Relaxed structures: CrAl8

One point defect at a time was put into CrAl8: Al vacancy (next to 10 Al and 2 Cr); Cr-on-Al antisite (next to 11 Al and 1 Cr); H interstitial. The perfect cell has 27 atoms. Its lattice was held, and the atoms relaxed.

A neutral Al vacancy (next to 10 Al and 2 Cr) in CrAl8 (I4/mmm), 27-atom cell, spin-polarized, relaxed in r2SCAN:
{"group": "Fmm2", "cell": {"a": 11.849, "b": 11.918, "c": 11.918}, "sites": [["Al", "4a", 0, 0, 0.3384], ["Al", "8c", 0, 0.1529, 0.5063], ["Al", "8c", 0, 0.1646, 0.1646], ["Al", "8c", 0, 0.1679, 0.8362], ["Al", "8d", 0.1643, 0, 0.834], ["Al", "8d", 0.1653, 0, 0.1616], ["Al", "16e", 0.1654, 0.1637, 0], ["Al", "16e", 0.1662, 0.1632, 0.3368], ["Al", "16e", 0.1668, 0.1635, 0.6647], ["Cr", "4a", 0, 0, 0.9949], ["Cr", "8d", 0.1723, 0, 0.4979]]}

A neutral Al vacancy (next to 10 Al and 2 Cr) in CrAl8 (I4/mmm), 27-atom cell, spin-polarized, relaxed in PBEsol:
{"group": "Fmm2", "cell": {"a": 11.711, "b": 11.936, "c": 11.936}, "sites": [["Al", "4a", 0, 0, 0.337], ["Al", "8c", 0, 0.1236, 0.5199], ["Al", "8c", 0, 0.1659, 0.8325], ["Al", "8c", 0, 0.1698, 0.1626], ["Al", "8d", 0.1577, 0, 0.1568], ["Al", "8d", 0.1635, 0, 0.8341], ["Al", "16e", 0.1604, 0.1634, 0.9981], ["Al", "16e", 0.1644, 0.1611, 0.3418], ["Al", "16e", 0.1719, 0.1588, 0.6619], ["Cr", "4a", 0, 0, 0.99], ["Cr", "8d", 0.1857, 0, 0.4972]]}

A neutral Cr-on-Al antisite (next to 11 Al and 1 Cr) in CrAl8 (I4/mmm), 27-atom cell, spin-polarized, relaxed in r2SCAN:
{"group": "Imm2", "cell": {"a": 8.427, "b": 11.849, "c": 8.427}, "sites": [["Al", "2a", 0, 0, 0.3325], ["Al", "4c", 0.1612, 0.5, 0.8383], ["Al", "4c", 0.1674, 0.5, 0.1614], ["Al", "4c", 0.1705, 0.5, 0.5026], ["Al", "4d", 0, 0.3333, 0.674], ["Al", "4d", 0, 0.3355, 0.3291], ["Al", "8e", 0.1575, 0.1596, 0.8348], ["Al", "8e", 0.1639, 0.1677, 0.1628], ["Al", "8e", 0.1701, 0.1659, 0.5005], ["Cr", "2a", 0, 0, 0.0083], ["Cr", "2a", 0, 0, 0.6547], ["Cr", "4d", 0, 0.3314, 0.0006]]}

A neutral Cr-on-Al antisite (next to 11 Al and 1 Cr) in CrAl8 (I4/mmm), 27-atom cell, spin-polarized, relaxed in PBEsol (doubtful):
{"group": "Imm2", "cell": {"a": 8.44, "b": 11.711, "c": 8.44}, "sites": [["Al", "2a", 0, 0, 0.335], ["Al", "4c", 0.158, 0.5, 0.8411], ["Al", "4c", 0.1678, 0.5, 0.1572], ["Al", "4c", 0.1719, 0.5, 0.505], ["Al", "4d", 0, 0.3314, 0.678], ["Al", "4d", 0, 0.3358, 0.3247], ["Al", "8e", 0.1537, 0.1548, 0.8352], ["Al", "8e", 0.1614, 0.1688, 0.1601], ["Al", "8e", 0.1721, 0.1649, 0.5021], ["Cr", "2a", 0, 0, 0.0155], ["Cr", "2a", 0, 0, 0.6522], ["Cr", "4d", 0, 0.3319, 0.9978]]}

A neutral H interstitial in CrAl8 (I4/mmm), 27-atom cell, spin-polarized, relaxed in r2SCAN:
{"group": "Imm2", "cell": {"a": 8.427, "b": 11.849, "c": 8.427}, "sites": [["Al", "2b", 0, 0.5, 0.328], ["Al", "2b", 0, 0.5, 0.6705], ["Al", "4c", 0.1628, 0, 0.8374], ["Al", "4c", 0.1634, 0, 0.1604], ["Al", "4c", 0.1749, 0, 0.5043], ["Al", "4d", 0, 0.1662, 0.6699], ["Al", "4d", 0, 0.1696, 0.3284], ["Al", "8e", 0.1619, 0.3334, 0.1622], ["Al", "8e", 0.1627, 0.3337, 0.8373], ["Al", "8e", 0.1712, 0.3335, 0.4998], ["Cr", "2b", 0, 0.5, 0.9996], ["Cr", "4d", 0, 0.1666, 0.9996], ["H", "2a", 0, 0, 0.3417]]}

A neutral H interstitial in CrAl8 (I4/mmm), 27-atom cell, spin-polarized, relaxed in PBEsol:
{"group": "Imm2", "cell": {"a": 8.44, "b": 11.711, "c": 8.44}, "sites": [["Al", "2b", 0, 0.5, 0.3248], ["Al", "2b", 0, 0.5, 0.6733], ["Al", "4c", 0.1599, 0, 0.8399], ["Al", "4c", 0.1605, 0, 0.1579], ["Al", "4c", 0.1795, 0, 0.5048], ["Al", "4d", 0, 0.1663, 0.673], ["Al", "4d", 0, 0.17, 0.3247], ["Al", "8e", 0.1591, 0.3334, 0.1591], ["Al", "8e", 0.1601, 0.3338, 0.8394], ["Al", "8e", 0.1749, 0.3336, 0.4994], ["Cr", "2b", 0, 0.5, 0.9996], ["Cr", "4d", 0, 0.1668, 0.9992], ["H", "2a", 0, 0, 0.3483]]}
